Relaxed structures: Hf3PtS8

In Hf3PtS8, every Hf atom was replaced by Ti, Zr, Nb or Sn. Each began in the structure of Hf3PtS8, and the atoms and the lattice relaxed within its symmetry.

Hf3PtS8 (P-3m1), relaxed in rev-vdW-DF2 (VASP):
{"group": "P-3m1", "cell": {"a": 3.599, "c": 22.613}, "sites": [["Hf", "1a", 0, 0, 0], ["Hf", "2c", 0, 0, 0.258], ["Pt", "1b", 0, 0, 0.5], ["S", "2d", "1/3", "2/3", 0.0646], ["S", "2d", "1/3", "2/3", 0.3227], ["S", "2d", "1/3", "2/3", 0.5537], ["S", "2d", "1/3", "2/3", 0.8065]]}

Hf3PtS8 (P-3m1), relaxed in vdW-DF2 (VASP):
{"group": "P-3m1", "cell": {"a": 3.718, "c": 23.67}, "sites": [["Hf", "1a", 0, 0, 0], ["Hf", "2c", 0, 0, 0.2563], ["Pt", "1b", 0, 0, 0.5], ["S", "2d", "1/3", "2/3", 0.0614], ["S", "2d", "1/3", "2/3", 0.3177], ["S", "2d", "1/3", "2/3", 0.553], ["S", "2d", "1/3", "2/3", 0.8051]]}

Ti3PtS8 (P-3m1), relaxed in r2SCAN+D3(BJ) (VASP):
{"group": "P-3m1", "cell": {"a": 3.444, "c": 22.347}, "sites": [["Pt", "1b", 0, 0, 0.5], ["S", "2d", "1/3", "2/3", 0.0622], ["S", "2d", "1/3", "2/3", 0.3153], ["S", "2d", "1/3", "2/3", 0.5574], ["S", "2d", "1/3", "2/3", 0.8091], ["Ti", "1a", 0, 0, 0], ["Ti", "2c", 0, 0, 0.2531]]}

Ti3PtS8 (P-3m1), relaxed in rev-vdW-DF2 (VASP):
{"group": "P-3m1", "cell": {"a": 3.442, "c": 22.052}, "sites": [["Pt", "1b", 0, 0, 0.5], ["S", "2d", "1/3", "2/3", 0.0636], ["S", "2d", "1/3", "2/3", 0.3172], ["S", "2d", "1/3", "2/3", 0.5591], ["S", "2d", "1/3", "2/3", 0.8101], ["Ti", "1a", 0, 0, 0], ["Ti", "2c", 0, 0, 0.2535]]}

Ti3PtS8 (P-3m1), relaxed in vdW-DF2 (VASP):
{"group": "P-3m1", "cell": {"a": 3.56, "c": 23.397}, "sites": [["Pt", "1b", 0, 0, 0.5], ["S", "2d", "1/3", "2/3", 0.0598], ["S", "2d", "1/3", "2/3", 0.3122], ["S", "2d", "1/3", "2/3", 0.557], ["S", "2d", "1/3", "2/3", 0.8076], ["Ti", "1a", 0, 0, 0], ["Ti", "2c", 0, 0, 0.2523]]}

Zr3PtS8 (P-3m1), relaxed in rev-vdW-DF2 (VASP):
{"group": "P-3m1", "cell": {"a": 3.628, "c": 22.49}, "sites": [["Pt", "1b", 0, 0, 0.5], ["S", "2d", "1/3", "2/3", 0.0655], ["S", "2d", "1/3", "2/3", 0.3245], ["S", "2d", "1/3", "2/3", 0.5533], ["S", "2d", "1/3", "2/3", 0.8066], ["Zr", "1a", 0, 0, 0], ["Zr", "2c", 0, 0, 0.2589]]}

Zr3PtS8 (P-3m1), relaxed in vdW-DF2 (VASP):
{"group": "P-3m1", "cell": {"a": 3.747, "c": 23.583}, "sites": [["Pt", "1b", 0, 0, 0.5], ["S", "2d", "1/3", "2/3", 0.0622], ["S", "2d", "1/3", "2/3", 0.3192], ["S", "2d", "1/3", "2/3", 0.5526], ["S", "2d", "1/3", "2/3", 0.8052], ["Zr", "1a", 0, 0, 0], ["Zr", "2c", 0, 0, 0.2569]]}

Nb3PtS8 (P-3m1), relaxed in r2SCAN+D3(BJ) (VASP):
{"group": "P-3m1", "cell": {"a": 3.415, "c": 22.956}, "sites": [["Nb", "1a", 0, 0, 0], ["Nb", "2c", 0, 0, 0.2547], ["Pt", "1b", 0, 0, 0.5], ["S", "2d", "1/3", "2/3", 0.0655], ["S", "2d", "1/3", "2/3", 0.3202], ["S", "2d", "1/3", "2/3", 0.5567], ["S", "2d", "1/3", "2/3", 0.8109]]}

Nb3PtS8 (P-3m1), relaxed in rev-vdW-DF2 (VASP):
{"group": "P-3m1", "cell": {"a": 3.408, "c": 22.833}, "sites": [["Nb", "1a", 0, 0, 0], ["Nb", "2c", 0, 0, 0.2548], ["Pt", "1b", 0, 0, 0.5], ["S", "2d", "1/3", "2/3", 0.0667], ["S", "2d", "1/3", "2/3", 0.3215], ["S", "2d", "1/3", "2/3", 0.558], ["S", "2d", "1/3", "2/3", 0.812]]}

Nb3PtS8 (P-3m1), relaxed in vdW-DF2 (VASP):
{"group": "P-3m1", "cell": {"a": 3.546, "c": 23.976}, "sites": [["Nb", "1a", 0, 0, 0], ["Nb", "2c", 0, 0, 0.2538], ["Pt", "1b", 0, 0, 0.5], ["S", "2d", "1/3", "2/3", 0.0631], ["S", "2d", "1/3", "2/3", 0.3169], ["S", "2d", "1/3", "2/3", 0.5559], ["S", "2d", "1/3", "2/3", 0.8094]]}

Sn3PtS8 (P-3m1), relaxed in r2SCAN+D3(BJ) (VASP) (doubtful):
{"group": "P-3m1", "cell": {"a": 3.627, "c": 22.989}, "sites": [["Pt", "1b", 0, 0, 0.5], ["S", "2d", "1/3", "2/3", 0.0641], ["S", "2d", "1/3", "2/3", 0.3243], ["S", "2d", "1/3", "2/3", 0.5515], ["S", "2d", "1/3", "2/3", 0.8039], ["Sn", "1a", 0, 0, 0], ["Sn", "2c", 0, 0, 0.2602]]}

Sn3PtS8 (P-3m1), relaxed in rev-vdW-DF2 (VASP):
{"group": "P-3m1", "cell": {"a": 3.657, "c": 22.567}, "sites": [["Pt", "1b", 0, 0, 0.5], ["S", "2d", "1/3", "2/3", 0.0662], ["S", "2d", "1/3", "2/3", 0.328], ["S", "2d", "1/3", "2/3", 0.5524], ["S", "2d", "1/3", "2/3", 0.8044], ["Sn", "1a", 0, 0, 0], ["Sn", "2c", 0, 0, 0.2618]]}

Sn3PtS8 (P-3m1), relaxed in vdW-DF2 (VASP):
{"group": "P-3m1", "cell": {"a": 3.786, "c": 23.567}, "sites": [["Pt", "1b", 0, 0, 0.5], ["S", "2d", "1/3", "2/3", 0.0642], ["S", "2d", "1/3", "2/3", 0.3237], ["S", "2d", "1/3", "2/3", 0.5519], ["S", "2d", "1/3", "2/3", 0.8048], ["Sn", "1a", 0, 0, 0], ["Sn", "2c", 0, 0, 0.2594]]}

Ti3PtS8 (P-3m1), held on the lattice of Hf3PtS8, relaxed in r2SCAN+D3(BJ) (VASP):
{"group": "P-3m1", "cell": {"a": 3.597, "c": 22.805}, "sites": [["Pt", "1b", 0, 0, 0.5], ["S", "2d", "1/3", "2/3", 0.0584], ["S", "2d", "1/3", "2/3", 0.3132], ["S", "2d", "1/3", "2/3", 0.5529], ["S", "2d", "1/3", "2/3", 0.8036], ["Ti", "1a", 0, 0, 0], ["Ti", "2c", 0, 0, 0.2547]]}

Ti3PtS8 (P-3m1), held on the lattice of Hf3PtS8, relaxed in rev-vdW-DF2 (VASP):
{"group": "P-3m1", "cell": {"a": 3.6, "c": 22.612}, "sites": [["Pt", "1b", 0, 0, 0.5], ["S", "2d", "1/3", "2/3", 0.0594], ["S", "2d", "1/3", "2/3", 0.315], ["S", "2d", "1/3", "2/3", 0.554], ["S", "2d", "1/3", "2/3", 0.8039], ["Ti", "1a", 0, 0, 0], ["Ti", "2c", 0, 0, 0.2555]]}

Ti3PtS8 (P-3m1), held on the lattice of Hf3PtS8, relaxed in vdW-DF2 (VASP):
{"group": "P-3m1", "cell": {"a": 3.718, "c": 23.673}, "sites": [["Pt", "1b", 0, 0, 0.5], ["S", "2d", "1/3", "2/3", 0.0567], ["S", "2d", "1/3", "2/3", 0.3107], ["S", "2d", "1/3", "2/3", 0.5533], ["S", "2d", "1/3", "2/3", 0.8028], ["Ti", "1a", 0, 0, 0], ["Ti", "2c", 0, 0, 0.2539]]}
